Relaxed structures: InGaAlP3

In InGaAlP3, one Ga atom in 6 (site 1 of 2) was replaced by Zn or Cd. All runs used one cell of 36 atoms, in which the atoms and the lattice relaxed.

InGaAlP3 (P3m1), relaxed in PBE+D3(BJ) (CP2K):
{"group": "P3m1", "cell": {"a": 3.947, "c": 19.615}, "sites": [["Al", "1b", "1/3", "2/3", 0.3366], ["Al", "1b", "1/3", "2/3", 0.6566], ["Ga", "1c", "2/3", "1/3", 0.1766], ["Ga", "1c", "2/3", "1/3", 0.4956], ["In", "1b", "1/3", "2/3", 0.0054], ["In", "1c", "2/3", "1/3", 0.8248], ["P", "1b", "1/3", "2/3", 0.2157], ["P", "1b", "1/3", "2/3", 0.5355], ["P", "1b", "1/3", "2/3", 0.8761], ["P", "1c", "2/3", "1/3", 0.0562], ["P", "1c", "2/3", "1/3", 0.3744], ["P", "1c", "2/3", "1/3", 0.6944]]}

Zn substituting for Ga (site 1 of 2) in InGaAlP3 (P3m1), 1 in 6, relaxed in PBEsol (VASP):
{"group": "P31m", "cell": {"a": 6.81, "c": 19.581}, "sites": [["Al", "3c", 0, 0.3309, 0.3379], ["Al", "3c", 0, 0.3348, 0.6551], ["Ga", "1a", 0, 0, 0.1777], ["Ga", "2b", "1/3", "2/3", 0.1768], ["Ga", "2b", "1/3", "2/3", 0.4974], ["In", "1a", 0, 0, 0.8228], ["In", "2b", "1/3", "2/3", 0.8241], ["In", "3c", 0, 0.3326, 0.0046], ["P", "1a", 0, 0, 0.0566], ["P", "1a", 0, 0, 0.3753], ["P", "1a", 0, 0, 0.6942], ["P", "2b", "1/3", "2/3", 0.0558], ["P", "2b", "1/3", "2/3", 0.3756], ["P", "2b", "1/3", "2/3", 0.6954], ["P", "3c", 0, 0.3324, 0.8761], ["P", "3c", 0, 0.3332, 0.5348], ["P", "3c", 0, 0.3343, 0.2153], ["Zn", "1a", 0, 0, 0.496]]}

Cd substituting for Ga (site 1 of 2) in InGaAlP3 (P3m1), 1 in 6, relaxed in PBEsol (VASP):
{"group": "P31m", "cell": {"a": 6.836, "c": 19.667}, "sites": [["Al", "3c", 0, 0.3332, 0.6642], ["Al", "3c", 0, 0.3385, 0.3427], ["Cd", "1a", 0, 0, 0.5033], ["Ga", "1a", 0, 0, 0.8221], ["Ga", "2b", "1/3", "2/3", 0.5039], ["Ga", "2b", "1/3", "2/3", 0.8251], ["In", "1a", 0, 0, 0.178], ["In", "2b", "1/3", "2/3", 0.1736], ["In", "3c", 0, 0.331, 0.9953], ["P", "1a", 0, 0, 0.3067], ["P", "1a", 0, 0, 0.6316], ["P", "1a", 0, 0, 0.9429], ["P", "2b", "1/3", "2/3", 0.3018], ["P", "2b", "1/3", "2/3", 0.625], ["P", "2b", "1/3", "2/3", 0.9454], ["P", "3c", 0, 0.3302, 0.1234], ["P", "3c", 0, 0.3362, 0.7862], ["P", "3c", 0, 0.353, 0.4622]]}

Cd substituting for Ga (site 1 of 2) in InGaAlP3 (P3m1), 1 in 6, relaxed in PBE+D3(BJ) (CP2K):
{"group": "P31m", "cell": {"a": 6.847, "c": 19.736}, "sites": [["Al", "3c", 0, 0.6613, 0.6567], ["Al", "3c", 0, 0.6669, 0.336], ["Cd", "1a", 0, 0, 0.4965], ["Ga", "1a", 0, 0, 0.179], ["Ga", "2b", "1/3", "2/3", 0.1762], ["Ga", "2b", "1/3", "2/3", 0.4954], ["In", "1a", 0, 0, 0.821], ["In", "2b", "1/3", "2/3", 0.8256], ["In", "3c", 0, 0.669, 0.0048], ["P", "1a", 0, 0, 0.058], ["P", "1a", 0, 0, 0.3678], ["P", "1a", 0, 0, 0.6919], ["P", "2b", "1/3", "2/3", 0.0556], ["P", "2b", "1/3", "2/3", 0.3744], ["P", "2b", "1/3", "2/3", 0.6971], ["P", "3c", 0, 0.6457, 0.5379], ["P", "3c", 0, 0.6638, 0.215], ["P", "3c", 0, 0.67, 0.8765]]}
